Relaxed structures: SnC2N2S2

In SnC2N2S2, one S atom in 8 (site 1 of 2) was replaced by Cl, As or Te. All runs used one cell of 28 atoms, in which the atoms and the lattice relaxed.

SnC2N2S2 (P-1), relaxed in r2SCAN+rVV10:
{"group": "P-1", "cell": {"a": 4.818, "b": 5.679, "c": 10.239, "alpha": 100.24, "beta": 96.83, "gamma": 93.6}, "sites": [["C", "2i", 0.1848, 0.3991, 0.8719], ["C", "2i", 0.2027, 0.748, 0.4998], ["N", "2i", 0.0813, 0.7738, 0.5935], ["N", "2i", 0.1409, 0.5905, 0.8498], ["S", "2i", 0.2618, 0.1398, 0.9039], ["S", "2i", 0.3822, 0.7175, 0.3751], ["Sn", "2i", 0.1781, 0.1993, 0.2446]]}

SnC2N2S2 (P-1), relaxed in rVV10:
{"group": "P-1", "cell": {"a": 4.756, "b": 5.736, "c": 10.307, "alpha": 99.69, "beta": 96.68, "gamma": 92.56}, "sites": [["C", "2i", 0.1933, 0.3995, 0.8745], ["C", "2i", 0.2027, 0.7505, 0.496], ["N", "2i", 0.083, 0.7752, 0.5913], ["N", "2i", 0.1544, 0.592, 0.8521], ["S", "2i", 0.2626, 0.1367, 0.9071], ["S", "2i", 0.3822, 0.7207, 0.3691], ["Sn", "2i", 0.1894, 0.1904, 0.2433]]}

Cl substituting for S (site 1 of 2) in SnC2N2S2 (P-1), 1 in 8, spin-polarized, relaxed in r2SCAN+rVV10:
28
Lattice="4.4956 5.6805 -0.0079 5.19 -5.7205 0.0354 -3.6745 2.026 -9.9804" pbc="T T T"
S 4.676 0.918 -9.022
S -0.105 1.012 -8.965
C 0.273 -0.536 -8.665
C -0.045 5.127 -8.699
N 0.484 -1.675 -8.463
N 0.235 4.011 -8.457
Sn 1.976 -3.072 -7.555
Sn 1.721 2.63 -7.508
S 2.655 -0.361 -6.238
S 2.337 5.354 -6.214
N 0.25 2.484 -5.891
N 5.028 2.453 -5.93
C 1.628 -0.439 -4.993
C 6.474 -0.443 -4.958
C 4.337 2.427 -4.98
C -0.512 2.479 -5
N 0.92 -0.489 -4.058
N 5.743 -0.483 -4.04
S 3.58 -3.266 -3.773
S 3.33 2.369 -3.717
Sn 3.928 5.008 -2.476
Sn 4.29 -0.76 -2.437
N 5.806 -2.131 -1.579
N 5.448 3.678 -1.552
C 6.065 -3.24 -1.285
C 6.19 2.92 -1.054
Cl 6.148 0.86 -0.895
S 1.294 0.967 -0.937

Cl substituting for S (site 1 of 2) in SnC2N2S2 (P-1), 1 in 8, spin-polarized, relaxed in rVV10:
28
Lattice="4.4891 5.7632 0.0236 5.1041 -5.7415 0.0273 -3.6506 1.9852 -10.0742" pbc="T T T"
S 4.609 0.93 -9.123
S -0.129 0.994 -9.078
C 0.207 -0.579 -8.767
C -0.068 5.132 -8.787
N 0.393 -1.728 -8.552
N 0.183 4.003 -8.538
Sn 1.966 -3.16 -7.629
Sn 1.762 2.59 -7.587
S 2.623 -0.354 -6.328
S 2.333 5.436 -6.321
N 0.265 2.473 -5.909
N 4.954 2.472 -5.941
C 1.589 -0.426 -5.066
C 6.407 -0.396 -5.031
C 4.291 2.434 -4.962
C -0.49 2.459 -5.001
N 0.88 -0.47 -4.121
N 5.705 -0.447 -4.08
S 3.52 -3.315 -3.757
S 3.307 2.361 -3.662
Sn 3.83 5.13 -2.464
Sn 4.212 -0.704 -2.428
N 5.805 -2.115 -1.574
N 5.426 3.766 -1.537
C 6.024 -3.238 -1.267
C 6.206 3.017 -1.073
S 1.276 0.957 -0.909
Cl 6.113 0.875 -0.835

As substituting for S (site 1 of 2) in SnC2N2S2 (P-1), 1 in 8, spin-polarized, relaxed in r2SCAN+rVV10:
28
Lattice="4.4633 5.7285 0.045 5.08 -5.7111 0.021 -3.6502 1.9516 -10.0881" pbc="T T T"
S -0.131 0.957 -9.094
S 4.632 0.937 -9.041
C 0.262 -0.576 -8.751
C -0.043 5.11 -8.774
N 0.199 3.971 -8.593
N 0.488 -1.705 -8.505
Sn 1.977 -3.076 -7.558
Sn 1.68 2.641 -7.564
S 2.292 5.27 -6.303
S 2.643 -0.429 -6.247
N 0.191 2.46 -6.007
N 4.967 2.474 -5.922
C -0.492 2.357 -5.055
C 1.591 -0.461 -5.02
C 6.373 -0.469 -5.006
C 4.269 2.443 -4.977
N 0.859 -0.466 -4.102
N 5.699 -0.467 -4.047
S 3.586 -3.486 -3.78
S 3.251 2.387 -3.726
Sn 4.274 -0.5 -2.37
Sn 3.888 5.184 -2.436
N 5.666 -2.081 -1.544
N 5.399 3.762 -1.492
C 5.911 -3.201 -1.3
C 5.66 2.642 -1.268
S 1.235 0.971 -0.988
As 6.175 0.917 -0.841

As substituting for S (site 1 of 2) in SnC2N2S2 (P-1), 1 in 8, spin-polarized, relaxed in rVV10:
28
Lattice="4.444 5.813 0.0855 4.9844 -5.7377 -0.0127 -3.6009 1.8836 -10.1909" pbc="T T T"
S -0.12 0.931 -9.207
S 4.578 0.921 -9.151
C 0.222 -0.636 -8.883
C -0.044 5.094 -8.847
N 0.417 -1.783 -8.653
N 0.169 3.941 -8.667
Sn 1.992 -3.198 -7.688
Sn 1.738 2.574 -7.611
S 2.609 -0.418 -6.381
S 2.306 5.35 -6.386
N 0.172 2.431 -6.027
N 4.924 2.477 -5.956
C 1.569 -0.466 -5.123
C 6.296 -0.433 -5.101
C -0.495 2.338 -5.053
C 4.235 2.447 -4.994
N 0.855 -0.482 -4.181
N 5.627 -0.449 -4.127
S 3.497 -3.521 -3.782
S 3.219 2.392 -3.72
Sn 4.139 -0.464 -2.422
Sn 3.825 5.279 -2.421
N 5.627 -2.078 -1.55
N 5.42 3.827 -1.443
C 5.86 -3.209 -1.302
C 5.636 2.688 -1.225
S 1.249 0.965 -0.955
As 6.064 0.907 -0.798
